Relaxed structures: BaLi2GeS4

The Ge and Li atoms of BaLi2GeS4 were arranged in different patterns on the sites that they share. All patterns used one cell of 16 atoms with 6 of these sites, and the atoms and the lattice relaxed.

BaLi2GeS4 (I-42m), relaxed in PBEsol (GPAW):
{"group": "I-42m", "cell": {"a": 6.639, "c": 7.996}, "sites": [["Ba", "2b", 0, 0, 0.5], ["Ge", "2a", 0, 0, 0], ["Li", "4d", 0, 0.5, 0.25], ["S", "8i", 0.1935, 0.1935, 0.1616]]}

BaLi2GeS4 (I-42m), relaxed in r2SCAN (GPAW):
{"group": "I-42m", "cell": {"a": 6.681, "c": 8.151}, "sites": [["Ba", "2b", 0, 0, 0.5], ["Ge", "2a", 0, 0, 0], ["Li", "4d", 0, 0.5, 0.25], ["S", "8i", 0.1914, 0.1914, 0.1584]]}

BaLi2GeS4 (I-4), relaxed in PBEsol (GPAW):
{"group": "I-4", "cell": {"a": 5.976, "c": 11.273}, "sites": [["Ba", "2d", 0, 0.5, 0.75], ["Ge", "2b", 0, 0, 0.5], ["Li", "2a", 0, 0, 0], ["Li", "2c", 0, 0.5, 0.25], ["S", "8g", 0.1802, 0.7364, 0.3968]]}

BaLi2GeS4 (I-4), relaxed in r2SCAN (GPAW):
{"group": "I-4", "cell": {"a": 6.081, "c": 11.126}, "sites": [["Ba", "2d", 0, 0.5, 0.75], ["Ge", "2b", 0, 0, 0.5], ["Li", "2a", 0, 0, 0], ["Li", "2c", 0, 0.5, 0.25], ["S", "8g", 0.176, 0.7394, 0.397]]}

BaLi2GeS4 (P-421m), unstable to distortion according to a learned potential, relaxed in r2SCAN (GPAW):
{"group": "P-42_1m", "cell": {"a": 5.93, "c": 10.998}, "sites": [["Ba", "2c", 0, 0.5, 0.8325], ["Ge", "2b", 0, 0, 0.5], ["Li", "2a", 0, 0, 0], ["Li", "2c", 0, 0.5, 0.2818], ["S", "4e", 0.1608, 0.3392, 0.102], ["S", "4e", 0.2492, 0.2508, 0.6039]]}
